Crystal record: MnFeCoPd3Ni6 (Pm)

This crystal was modelled from MnFe2Pd3Ni6 (Pm; itself made from Ni3Fe by substitution) by replacing 50% of the Fe by Co in an ordered pattern.

We optimised the atoms and lattice with plane-wave PBEsol, keeping the symmetry. For comparison we relaxed it with the machine-learned potential PET-OMat-S.

Computing times, on virtual CPUs of a shared Intel Xeon (Granite Rapids) server
Method | k-points | One run
PBEsol | 7×9×4 | 96 s on 16 CPUs
r2SCAN | 7×9×4 | 4.3 min on 8 CPUs
PET-OMat-S | n/a | under 1 s on 1 CPU
One run is the wall time to compute the 12-atom cell from scratch, at fixed geometry with those k-points, plus any analysis of its bands, orbitals and charges, which differs between methods.

The formation energy's elemental references include antiferromagnetic fcc Mn. Bulk MnFeCoPd3Ni6 was computed with parallel spins. At its relaxed geometry under PBEsol, one antiparallel start ends about 50 meV per magnetic atom higher, and no other order was tried.

data_MnFeCoPd3Ni6
_symmetry_space_group_name_H-M 'Pm'
_symmetry_Int_Tables_number 6
_cell_length_a 5.137
_cell_length_b 3.605
_cell_length_c 8.092
_cell_angle_alpha 90
_cell_angle_beta 108.47
_cell_angle_gamma 90
loop_
_atom_site_label
_atom_site_fract_x
_atom_site_fract_y
_atom_site_fract_z
Mn1 0.9998 0 0.9946
Co1 0.3194 0 0.6709
Fe1 0.6748 0 0.3393
Ni1 0.1658 0.5 0.8232
Ni2 0.8353 0 0.6582
Ni3 0.509 0.5 0.5036
Ni4 0.9952 0.5 0.5069
Ni5 0.8306 0.5 0.1705
Ni6 0.5014 0 0.9964
Pd1 0.6627 0.5 0.8292
Pd2 0.1658 0 0.3444
Pd3 0.3403 0.5 0.1627

Formation energy (eV/atom): PBEsol gives −0.017, PET-OMat-S gives −0.046
Spin moment per atom (μB): PBEsol gives 1.11
Volume per atom (Å³): PBEsol gives 11.84, PET-OMat-S gives 12.35
Bulk modulus (GPa): PET-OMat-S gives 165

It has no band gap in PBEsol, and the states at the Fermi level are mainly Ni d and Co d.

At 0 K, PET-OMat-S finds no imaginary vibration in a supercell of 48 atoms. Its PBEsol energy of mixing from MnFe2Pd3Ni6 and MnCo2Pd3Ni6 in the Pm structure is +5 meV/atom.